Crystal record: Mg3Zn3B2N6 (I4mm)

This crystal was derived from Mg3BN3 (Pmmm) by replacing 50% of the Mg by Zn in an ordered pattern.

The geometry is from r2SCAN (VASP, 520 eV cutoff) under symmetry constraints. Single-point runs followed with the hybrid HSE06 (VASP). Values from PBEsol (VASP) and the machine-learned potential MACE-MPA-0 follow a separate relaxation.

Computing times, on virtual CPUs of a shared Intel Xeon server
Method | k-points | One run
r2SCAN (VASP) | 8×8×8 | 5 min on 4 CPUs
PBEsol (VASP) | 8×8×8 | 3.4 min on 1 CPU
r2SCAN+rVV10 (VASP) | 8×8×8 | 15 min on 2 CPUs
HSE06 (VASP) | 8×8×8 | 56 min on 16 CPUs
MN12-SX (VASP) | 4×4×4 | 9.9 min on 16 CPUs
MACE-MPA-0 | n/a | under 1 s on 1 CPU
One run is the wall time to compute the 14-atom cell from scratch, at fixed geometry with those k-points, plus any analysis of its bands, orbitals and charges, which differs between methods. HSE06 (VASP) takes its exact exchange from every second k-point along each axis.

Optical values are for the mean permittivity over polarisations, from direct transitions, broadened by 0.1 eV or more, and lack excitons, local fields and phonons. They have a k-mesh of their own (12×12×12), which can leave them a few per cent off. The onset of absorption is not the band gap. In tests on known crystals, it was typically 23% too low in PBEsol and 8% too low in r2SCAN. In tests on transparent crystals, the index at 589 nm was typically 11% too high in PBEsol and 6% too high in r2SCAN.

The crystal is tetragonal (I4mm). Its primitive cell in extended XYZ format, in Å:
14
Lattice="-3.0729 3.0729 0 -3.0729 -3.0729 0 3.0729 0 7.7348" pbc="T T T"
B 0 0 3.868
B -3.073 0 3.868
N -1.536 1.536 7.721
N -1.536 1.536 0.015
N 0 0 2.525
N -3.073 0 2.525
N 0 0 5.211
N -3.073 0 5.211
Mg 0 0 0.028
Mg -3.073 0 0.028
Mg -1.536 1.536 5.717
Zn -1.536 -1.536 1.931
Zn -1.536 1.536 1.959
Zn -1.536 -1.536 5.803

Property | r2SCAN | HSE06 | PBEsol | MACE-MPA-0
Band gap (eV) | 0.22 | 0.94 | 0.00 | n/a
Formation energy (eV/atom) | −0.621 | n/a | −0.512 | −0.445
Volume per atom (Å³) | 10.43 | n/a | 10.38 | 10.80
Onset of strong absorption (10 per μm), in eV | 3.91 | n/a | n/a | n/a
Reflectance at 589 nm (%) | 17.3 | n/a | 19.5 | n/a
Refractive index at 589 nm | 2.42 | n/a | 2.57 | n/a

At 0 K, MACE-MPA-0 finds it unstable, with imaginary vibration at the zone centre (down to 45i cm⁻¹). Its r2SCAN energy of mixing from Mg3BN3 and Zn3BN3 in the P4/mmm structure is −23 meV/atom.